Relaxed structures: B4PAsSb2

Biaxial strain was applied to B4PAsSb2 in the (010) plane. Positive strain is tensile. Indices refer to the conventional cell of the ordered crystal (Amm2). On the tetragonal axes of the simpler crystal in which P and As aren't told apart, (010) is of the type {100}. The atoms and the rest of the lattice relaxed, so that the only stress is the imposed one.

B4PAsSb2 (Amm2), relaxed in vdW-DF3-opt2 (Quantum ESPRESSO):
{"group": "Amm2", "cell": {"a": 3.503, "b": 7.006, "c": 9.987}, "sites": [["As", "2a", 0, 0, 0.5004], ["B", "2b", 0.5, 0, 0.1082], ["B", "2b", 0.5, 0, 0.615], ["B", "4d", 0, 0.2411, 0.8885], ["P", "2a", 0, 0, 0.9993], ["Sb", "4e", 0.5, 0.2494, 0.7501]]}

B4PAsSb2 (Amm2), -1.5% biaxial strain in the (010) plane, relaxed in r2SCAN (VASP):
{"group": "Amm2", "cell": {"a": 3.446, "b": 7.03, "c": 9.83}, "sites": [["As", "2a", 0, 0, 0.4997], ["B", "2b", 0.5, 0, 0.1086], ["B", "2b", 0.5, 0, 0.6146], ["B", "4d", 0, 0.2413, 0.8895], ["P", "2a", 0, 0, 0.9993], ["Sb", "4e", 0.5, 0.2491, 0.7494]]}

B4PAsSb2 (Amm2), -1.5% biaxial strain in the (010) plane, relaxed in PBEsol (VASP):
{"group": "Amm2", "cell": {"a": 3.434, "b": 7.011, "c": 9.794}, "sites": [["As", "2a", 0, 0, 0.4995], ["B", "2b", 0.5, 0, 0.1081], ["B", "2b", 0.5, 0, 0.6144], ["B", "4d", 0, 0.2412, 0.89], ["P", "2a", 0, 0, 0.9994], ["Sb", "4e", 0.5, 0.2493, 0.7493]]}

B4PAsSb2 (Amm2), -1.5% biaxial strain in the (010) plane, relaxed in vdW-DF3-opt2 (Quantum ESPRESSO):
{"group": "Amm2", "cell": {"a": 3.451, "b": 7.043, "c": 9.837}, "sites": [["As", "2a", 0, 0, 0.4996], ["B", "2b", 0.5, 0, 0.1086], ["B", "2b", 0.5, 0, 0.6152], ["B", "4d", 0, 0.2408, 0.8893], ["P", "2a", 0, 0, 0.9993], ["Sb", "4e", 0.5, 0.2492, 0.7494]]}

B4PAsSb2 (Amm2), -0.75% biaxial strain in the (010) plane, relaxed in r2SCAN (VASP):
{"group": "Amm2", "cell": {"a": 3.472, "b": 7.012, "c": 9.905}, "sites": [["As", "2a", 0, 0, 0.5001], ["B", "2b", 0.5, 0, 0.1084], ["B", "2b", 0.5, 0, 0.6145], ["B", "4d", 0, 0.2415, 0.8891], ["P", "2a", 0, 0, 0.9993], ["Sb", "4e", 0.5, 0.2492, 0.7498]]}

B4PAsSb2 (Amm2), -0.75% biaxial strain in the (010) plane, relaxed in PBEsol (VASP):
{"group": "Amm2", "cell": {"a": 3.46, "b": 6.991, "c": 9.868}, "sites": [["As", "2a", 0, 0, 0.5], ["B", "2b", 0.5, 0, 0.1079], ["B", "2b", 0.5, 0, 0.6143], ["B", "4d", 0, 0.2413, 0.8895], ["P", "2a", 0, 0, 0.9994], ["Sb", "4e", 0.5, 0.2494, 0.7497]]}

B4PAsSb2 (Amm2), -0.75% biaxial strain in the (010) plane, relaxed in vdW-DF3-opt2 (Quantum ESPRESSO):
{"group": "Amm2", "cell": {"a": 3.477, "b": 7.024, "c": 9.912}, "sites": [["As", "2a", 0, 0, 0.5], ["B", "2b", 0.5, 0, 0.1084], ["B", "2b", 0.5, 0, 0.6151], ["B", "4d", 0, 0.241, 0.8888], ["P", "2a", 0, 0, 0.9993], ["Sb", "4e", 0.5, 0.2493, 0.7497]]}

B4PAsSb2 (Amm2), +0.75% biaxial strain in the (010) plane, relaxed in r2SCAN (VASP):
{"group": "Amm2", "cell": {"a": 3.525, "b": 6.982, "c": 10.055}, "sites": [["As", "2a", 0, 0, 0.5007], ["B", "2b", 0.5, 0, 0.1082], ["B", "2b", 0.5, 0, 0.6144], ["B", "4d", 0, 0.2417, 0.8884], ["P", "2a", 0, 0, 0.9992], ["Sb", "4e", 0.5, 0.2493, 0.7504]]}

B4PAsSb2 (Amm2), +0.75% biaxial strain in the (010) plane, relaxed in PBEsol (VASP):
{"group": "Amm2", "cell": {"a": 3.512, "b": 6.955, "c": 10.018}, "sites": [["As", "2a", 0, 0, 0.5007], ["B", "2b", 0.5, 0, 0.1076], ["B", "2b", 0.5, 0, 0.6141], ["B", "4d", 0, 0.2416, 0.8888], ["P", "2a", 0, 0, 0.9993], ["Sb", "4e", 0.5, 0.2495, 0.7504]]}

B4PAsSb2 (Amm2), +0.75% biaxial strain in the (010) plane, relaxed in vdW-DF3-opt2 (Quantum ESPRESSO):
{"group": "Amm2", "cell": {"a": 3.529, "b": 6.991, "c": 10.062}, "sites": [["As", "2a", 0, 0, 0.5007], ["B", "2b", 0.5, 0, 0.1081], ["B", "2b", 0.5, 0, 0.615], ["B", "4d", 0, 0.2413, 0.8881], ["P", "2a", 0, 0, 0.9992], ["Sb", "4e", 0.5, 0.2494, 0.7504]]}

B4PAsSb2 (Amm2), +1.5% biaxial strain in the (010) plane, relaxed in r2SCAN (VASP):
{"group": "Amm2", "cell": {"a": 3.551, "b": 6.969, "c": 10.13}, "sites": [["As", "2a", 0, 0, 0.501], ["B", "2b", 0.5, 0, 0.1081], ["B", "2b", 0.5, 0, 0.6144], ["B", "4d", 0, 0.2419, 0.8881], ["P", "2a", 0, 0, 0.9991], ["Sb", "4e", 0.5, 0.2494, 0.7506]]}

B4PAsSb2 (Amm2), +1.5% biaxial strain in the (010) plane, relaxed in PBEsol (VASP):
{"group": "Amm2", "cell": {"a": 3.538, "b": 6.94, "c": 10.092}, "sites": [["As", "2a", 0, 0, 0.501], ["B", "2b", 0.5, 0, 0.1075], ["B", "2b", 0.5, 0, 0.6141], ["B", "4d", 0, 0.2418, 0.8884], ["P", "2a", 0, 0, 0.9993], ["Sb", "4e", 0.5, 0.2496, 0.7507]]}

B4PAsSb2 (Amm2), +1.5% biaxial strain in the (010) plane, relaxed in vdW-DF3-opt2 (Quantum ESPRESSO):
{"group": "Amm2", "cell": {"a": 3.556, "b": 6.977, "c": 10.137}, "sites": [["As", "2a", 0, 0, 0.501], ["B", "2b", 0.5, 0, 0.108], ["B", "2b", 0.5, 0, 0.6149], ["B", "4d", 0, 0.2414, 0.8878], ["P", "2a", 0, 0, 0.9991], ["Sb", "4e", 0.5, 0.2495, 0.7506]]}

B4PAsSb2 (Amm2), +1.5% biaxial strain in the (010) plane, other dimensions held, relaxed in r2SCAN (VASP):
{"group": "Amm2", "cell": {"a": 3.551, "b": 6.997, "c": 10.13}, "sites": [["As", "2a", 0, 0, 0.5009], ["B", "2b", 0.5, 0, 0.1083], ["B", "2b", 0.5, 0, 0.6145], ["B", "4d", 0, 0.2418, 0.8881], ["P", "2a", 0, 0, 0.9991], ["Sb", "4e", 0.5, 0.2493, 0.7505]]}

B4PAsSb2 (Amm2), +1.5% biaxial strain in the (010) plane, other dimensions held, relaxed in PBEsol (VASP):
{"group": "Amm2", "cell": {"a": 3.538, "b": 6.972, "c": 10.092}, "sites": [["As", "2a", 0, 0, 0.5009], ["B", "2b", 0.5, 0, 0.1077], ["B", "2b", 0.5, 0, 0.6142], ["B", "4d", 0, 0.2417, 0.8885], ["P", "2a", 0, 0, 0.9992], ["Sb", "4e", 0.5, 0.2495, 0.7505]]}

B4PAsSb2 (Amm2), +1.5% biaxial strain in the (010) plane, other dimensions held, relaxed in vdW-DF3-opt2 (Quantum ESPRESSO):
{"group": "Amm2", "cell": {"a": 3.556, "b": 7.006, "c": 10.137}, "sites": [["As", "2a", 0, 0, 0.5009], ["B", "2b", 0.5, 0, 0.1082], ["B", "2b", 0.5, 0, 0.615], ["B", "4d", 0, 0.2413, 0.8879], ["P", "2a", 0, 0, 0.9991], ["Sb", "4e", 0.5, 0.2494, 0.7505]]}
